Monoclinic In7AlPSb7 from first principles

The starting structure is that of InSb (Pmmn), with 1/8 of the Sb replaced by P and 1/8 of the In replaced by Al in one ordered arrangement.

Method
We optimised the atoms and lattice with plane-wave PBEsol in our DFT code, keeping the symmetry. For comparison we relaxed it with the machine-learned potential PET-OMat-S and the hybrid HSE06 (our DFT code).

Computing times, on virtual CPUs of a shared Intel Xeon server
Method | k-points | One run
PBEsol (our DFT code) | 5×6×3 | 2.7 min on 2 CPUs
r2SCAN (VASP) | 5×6×3 | not given
MS1 (VASP) | 5×6×3 | not given
HSE06 (our DFT code) | 5×6×3 | 3 min on 12 CPUs
HSE06 (VASP) | 6×6×4 | not given
PET-OMat-S | n/a | under 1 s on 1 CPU
One run is the wall time to compute the 16-atom cell from scratch, at fixed geometry with those k-points, plus any analysis of its bands, orbitals and charges, which differs between methods. HSE06 (VASP) takes its exact exchange from every second k-point along each axis.

The formation energy's elemental references include orthorhombic P. HSE06 tends to make a metal's bands too wide and its moments too large, so a GGA is often nearer to measurement. The density of states is a broadened average over interpolated bands, and can be 20% or more from the value at the Fermi level itself. The k-mesh alone can make changes of about 3% in the density of states, so its trend here is hardly resolved.

Properties
Formation energy (eV/atom): PBEsol gives 0.009, PET-OMat-S gives 0.022, HSE06 gives 0.013
Bulk modulus (GPa): PET-OMat-S gives 38
Density of states within 0.4 eV of E_F (states/eV per atom): PBEsol gives 0.39, HSE06 gives 0.35

Stability
At 0 K, PBEsol finds no imaginary vibration at the zone centre.

Structure
The crystal is monoclinic (Pm). Its primitive cell in extended XYZ format, in Å:
16
Lattice="6.6564 0 0.0389 0 5.5747 0 -0.5347 0 11.0137" pbc="T T T"
Al 4.846 2.787 3.439
P 3.112 2.787 5.23
In 0.195 0 0.397
In 1.709 0 3.101
In 0.373 2.787 5.828
In 3.195 0 5.747
In 1.661 2.787 8.835
In 4.812 0 8.621
In 3.57 2.787 0.746
Sb 4.619 0 2.446
Sb 0.93 2.787 2.307
Sb 6.135 0 5.131
Sb 1.071 0 7.828
Sb 4.373 2.787 7.549
Sb 2.539 0 10.603
Sb 5.834 2.787 10.612